Relaxed structures: Li2ClBr

Hydrostatic pressure was applied to Li2ClBr. The atoms and the lattice relaxed at each pressure.

Li2ClBr (P-4m2), relaxed in r2SCAN (our DFT code):
{"group": "P-4m2", "cell": {"a": 4.01, "c": 5.629}, "sites": [["Br", "1a", 0, 0, 0], ["Cl", "1c", 0.5, 0.5, 0.5], ["Li", "2g", 0, 0.5, 0.269]]}

Li2ClBr (P-4m2), relaxed in vdW-DF3-opt2 (Quantum ESPRESSO):
{"group": "P-4m2", "cell": {"a": 3.997, "c": 5.609}, "sites": [["Br", "1a", 0, 0, 0], ["Cl", "1c", 0.5, 0.5, 0.5], ["Li", "2g", 0, 0.5, 0.2695]]}

Li2ClBr (P-4m2), relaxed in r2SCAN+D3(BJ) (our DFT code):
{"group": "P-4m2", "cell": {"a": 3.976, "c": 5.57}, "sites": [["Br", "1a", 0, 0, 0], ["Cl", "1c", 0.5, 0.5, 0.5], ["Li", "2g", 0, 0.5, 0.2693]]}

Li2ClBr (P-4m2), relaxed in BLYP+D3 (SIESTA):
{"group": "P-4m2", "cell": {"a": 3.978, "c": 5.52}, "sites": [["Br", "1a", 0, 0, 0], ["Cl", "1c", 0.5, 0.5, 0.5], ["Li", "2g", 0, 0.5, 0.268]]}

Li2ClBr (P-4m2), at 0.5 GPa, relaxed in r2SCAN (our DFT code):
{"group": "P-4m2", "cell": {"a": 3.985, "c": 5.586}, "sites": [["Br", "1a", 0, 0, 0], ["Cl", "1c", 0.5, 0.5, 0.5], ["Li", "2g", 0, 0.5, 0.2692]]}

Li2ClBr (P-4m2), at 0.5 GPa, relaxed in PBEsol (Quantum ESPRESSO):
{"group": "P-4m2", "cell": {"a": 3.96, "c": 5.551}, "sites": [["Br", "1a", 0, 0, 0], ["Cl", "1c", 0.5, 0.5, 0.5], ["Li", "2g", 0, 0.5, 0.2696]]}

Li2ClBr (P-4m2), at 0.5 GPa, relaxed in vdW-DF3-opt2 (Quantum ESPRESSO):
{"group": "P-4m2", "cell": {"a": 3.973, "c": 5.566}, "sites": [["Br", "1a", 0, 0, 0], ["Cl", "1c", 0.5, 0.5, 0.5], ["Li", "2g", 0, 0.5, 0.2697]]}

Li2ClBr (P-4m2), at 0.5 GPa, relaxed in r2SCAN+D3(BJ) (our DFT code):
{"group": "P-4m2", "cell": {"a": 3.953, "c": 5.53}, "sites": [["Br", "1a", 0, 0, 0], ["Cl", "1c", 0.5, 0.5, 0.5], ["Li", "2g", 0, 0.5, 0.2694]]}

Li2ClBr (P-4m2), at 0.5 GPa, relaxed in BLYP+D3 (SIESTA):
{"group": "P-4m2", "cell": {"a": 3.96, "c": 5.475}, "sites": [["Br", "1a", 0, 0, 0], ["Cl", "1c", 0.5, 0.5, 0.5], ["Li", "2g", 0, 0.5, 0.2682]]}

Li2ClBr (P-4m2), at 1 GPa, relaxed in r2SCAN (our DFT code):
{"group": "P-4m2", "cell": {"a": 3.962, "c": 5.546}, "sites": [["Br", "1a", 0, 0, 0], ["Cl", "1c", 0.5, 0.5, 0.5], ["Li", "2g", 0, 0.5, 0.2694]]}

Li2ClBr (P-4m2), at 1 GPa, relaxed in PBEsol (Quantum ESPRESSO):
{"group": "P-4m2", "cell": {"a": 3.938, "c": 5.509}, "sites": [["Br", "1a", 0, 0, 0], ["Cl", "1c", 0.5, 0.5, 0.5], ["Li", "2g", 0, 0.5, 0.2698]]}

Li2ClBr (P-4m2), at 1 GPa, relaxed in vdW-DF3-opt2 (Quantum ESPRESSO):
{"group": "P-4m2", "cell": {"a": 3.95, "c": 5.525}, "sites": [["Br", "1a", 0, 0, 0], ["Cl", "1c", 0.5, 0.5, 0.5], ["Li", "2g", 0, 0.5, 0.2699]]}

Li2ClBr (P-4m2), at 1 GPa, relaxed in r2SCAN+D3(BJ) (our DFT code):
{"group": "P-4m2", "cell": {"a": 3.932, "c": 5.491}, "sites": [["Br", "1a", 0, 0, 0], ["Cl", "1c", 0.5, 0.5, 0.5], ["Li", "2g", 0, 0.5, 0.2696]]}

Li2ClBr (P-4m2), at 1 GPa, relaxed in BLYP+D3 (SIESTA):
{"group": "P-4m2", "cell": {"a": 3.943, "c": 5.433}, "sites": [["Br", "1a", 0, 0, 0], ["Cl", "1c", 0.5, 0.5, 0.5], ["Li", "2g", 0, 0.5, 0.2686]]}

Li2ClBr (P-4m2), at 2 GPa, relaxed in r2SCAN (our DFT code):
{"group": "P-4m2", "cell": {"a": 3.922, "c": 5.472}, "sites": [["Br", "1a", 0, 0, 0], ["Cl", "1c", 0.5, 0.5, 0.5], ["Li", "2g", 0, 0.5, 0.2697]]}

Li2ClBr (P-4m2), at 2 GPa, relaxed in PBEsol (Quantum ESPRESSO):
{"group": "P-4m2", "cell": {"a": 3.9, "c": 5.429}, "sites": [["Br", "1a", 0, 0, 0], ["Cl", "1c", 0.5, 0.5, 0.5], ["Li", "2g", 0, 0.5, 0.2702]]}

Li2ClBr (P-4m2), at 2 GPa, relaxed in vdW-DF3-opt2 (Quantum ESPRESSO):
{"group": "P-4m2", "cell": {"a": 3.912, "c": 5.449}, "sites": [["Br", "1a", 0, 0, 0], ["Cl", "1c", 0.5, 0.5, 0.5], ["Li", "2g", 0, 0.5, 0.2702]]}

Li2ClBr (P-4m2), at 2 GPa, relaxed in r2SCAN+D3(BJ) (our DFT code):
{"group": "P-4m2", "cell": {"a": 3.895, "c": 5.418}, "sites": [["Br", "1a", 0, 0, 0], ["Cl", "1c", 0.5, 0.5, 0.5], ["Li", "2g", 0, 0.5, 0.27]]}

Li2ClBr (P-4m2), at 2 GPa, relaxed in BLYP+D3 (SIESTA):
{"group": "P-4m2", "cell": {"a": 3.919, "c": 5.345}, "sites": [["Br", "1a", 0, 0, 0], ["Cl", "1c", 0.5, 0.5, 0.5], ["Li", "2g", 0, 0.5, 0.2693]]}
